Relaxed structures: KBi2

In KBi2, every Bi atom was replaced by As or Sb. Each began in the structure of KBi2, and the atoms and the lattice relaxed within its symmetry.

KBi2 (Fd-3m), relaxed in WC (Quantum ESPRESSO):
{"group": "Fd-3m", "origin": 2, "cell": {"a": 9.434}, "sites": [["Bi", "16c", 0, 0, 0], ["K", "8b", 0.125, 0.125, 0.625]]}

KBi2 (Fd-3m), relaxed in LAK (VASP):
{"group": "Fd-3m", "origin": 2, "cell": {"a": 9.773}, "sites": [["Bi", "16c", 0, 0, 0], ["K", "8b", 0.125, 0.125, 0.625]]}

KAs2 (Fd-3m), unstable to distortion according to a learned potential, relaxed in PBEsol (VASP):
{"group": "Fd-3m", "origin": 2, "cell": {"a": 8.237}, "sites": [["As", "16c", 0, 0, 0], ["K", "8b", 0.125, 0.125, 0.625]]}

KAs2 (Fd-3m), unstable to distortion according to a learned potential, relaxed in WC (Quantum ESPRESSO):
{"group": "Fd-3m", "origin": 2, "cell": {"a": 8.246}, "sites": [["As", "16c", 0, 0, 0], ["K", "8b", 0.125, 0.125, 0.625]]}

KAs2 (Fd-3m), unstable to distortion according to a learned potential, relaxed in LAK (VASP):
{"group": "Fd-3m", "origin": 2, "cell": {"a": 8.384}, "sites": [["As", "16c", 0, 0, 0], ["K", "8b", 0.125, 0.125, 0.625]]}

KAs2 (Fd-3m), unstable to distortion according to a learned potential, relaxed in optB88-vdW (SIESTA):
{"group": "Fd-3m", "origin": 2, "cell": {"a": 8.45}, "sites": [["As", "16c", 0, 0, 0], ["K", "8b", 0.125, 0.125, 0.625]]}

KSb2 (Fd-3m), relaxed in WC (Quantum ESPRESSO):
{"group": "Fd-3m", "origin": 2, "cell": {"a": 9.097}, "sites": [["K", "8b", 0.125, 0.125, 0.625], ["Sb", "16c", 0, 0, 0]]}

KSb2 (Fd-3m), relaxed in LAK (VASP):
{"group": "Fd-3m", "origin": 2, "cell": {"a": 9.329}, "sites": [["K", "8b", 0.125, 0.125, 0.625], ["Sb", "16c", 0, 0, 0]]}

KSb2 (Fd-3m), relaxed in optB88-vdW (SIESTA):
{"group": "Fd-3m", "origin": 2, "cell": {"a": 9.33}, "sites": [["K", "8b", 0.125, 0.125, 0.625], ["Sb", "16c", 0, 0, 0]]}

KSb2 (Fd-3m), held on the lattice of KBi2, relaxed in r2SCAN (VASP):
{"group": "Fd-3m", "origin": 2, "cell": {"a": 9.543}, "sites": [["K", "8b", 0.125, 0.125, 0.625], ["Sb", "16c", 0, 0, 0]]}

KSb2 (Fd-3m), held on the lattice of KBi2, relaxed in PBEsol (VASP):
{"group": "Fd-3m", "origin": 2, "cell": {"a": 9.451}, "sites": [["K", "8b", 0.125, 0.125, 0.625], ["Sb", "16c", 0, 0, 0]]}

KSb2 (Fd-3m), held on the lattice of KBi2, relaxed in WC (Quantum ESPRESSO):
{"group": "Fd-3m", "origin": 2, "cell": {"a": 9.434}, "sites": [["K", "8b", 0.125, 0.125, 0.625], ["Sb", "16c", 0, 0, 0]]}

KSb2 (Fd-3m), held on the lattice of KBi2, relaxed in LAK (VASP):
{"group": "Fd-3m", "origin": 2, "cell": {"a": 9.773}, "sites": [["K", "8b", 0.125, 0.125, 0.625], ["Sb", "16c", 0, 0, 0]]}

KSb2 (Fd-3m), held on the lattice of KBi2, relaxed in optB88-vdW (SIESTA):
{"group": "Fd-3m", "origin": 2, "cell": {"a": 9.643}, "sites": [["K", "8b", 0.125, 0.125, 0.625], ["Sb", "16c", 0, 0, 0]]}
